NaLiCdSnTe4 (I-4)

This crystal was built from Na2ZnSnTe4 (I-4) by replacing Zn by Cd, then replacing 50% of the Na by Li in an ordered pattern.

Method
We optimised the atoms and lattice with plane-wave HSE06 in our DFT code, keeping the symmetry. For comparison we relaxed it with r2SCAN (our DFT code) and r2SCAN+SOC (our DFT code).

Computing times, on virtual CPUs of a shared AMD EPYC server
Method | k-points | One run
HSE06 (our DFT code) | 3×3×3 | 68 s on 2 CPUs
r2SCAN (our DFT code) | 5×5×5 | 92 s on 1 CPU
r2SCAN+SOC (our DFT code) | 5×5×5 | 2.6 min on 2 CPUs
DD-r2SCANH (our DFT code) | 3×3×3 | 88 s on 2 CPUs
One run is the wall time to compute the 8-atom cell from scratch, at fixed geometry with those k-points, plus any analysis of its bands, orbitals and charges, which differs between methods. One run of DD-r2SCANH (our DFT code) leaves out the run for its permittivity. Semilocal runs correct the energies, forces and stresses of HSE06 (our DFT code) for a coarse k-mesh, and a single run's time leaves them out.

The HSE06 k-mesh is coarse, which can put its gap about 0.05 eV off.

Structure
The crystal is tetragonal (I-4). Its primitive cell in extended XYZ format, in Å:
8
Lattice="-3.4457 3.4457 6.0274 3.4457 -3.4457 6.0274 3.4457 3.4457 -6.0274" pbc="T T T"
Li 0 0 0
Na 3.446 0 3.014
Cd 0 0 6.027
Sn 0 3.446 3.014
Te 1.888 -1.605 7.436
Te 1.841 1.558 -1.408
Te 1.558 5.05 1.408
Te 1.605 1.888 4.619

Properties
Band gap (eV): HSE06 gives 2.12, r2SCAN gives 1.70, r2SCAN+SOC gives 1.50
Formation energy (eV/atom): HSE06 gives −0.662, r2SCAN gives −0.665, r2SCAN+SOC gives −0.660
Volume per atom (Å³): HSE06 gives 35.78, r2SCAN gives 35.79, r2SCAN+SOC gives 35.84
Harmonic-mean hole mass (m_e): r2SCAN gives 0.45, r2SCAN+SOC gives 0.38

In HSE06 the gap is direct. Local-orbital vdW-DF-cx in the program SIESTA disagrees on the formation energy, giving −0.471 eV/atom. PBEsol in our DFT code disagrees on the formation energy, giving −0.487 eV/atom. PBEsol+D3 in the program GPAW has no result, as it relaxes the crystal to another structure.

Stability
At 0 K, HSE06 finds no imaginary vibration at the zone centre, though PBEsol in our DFT code finds a vibration that is very soft or unstable.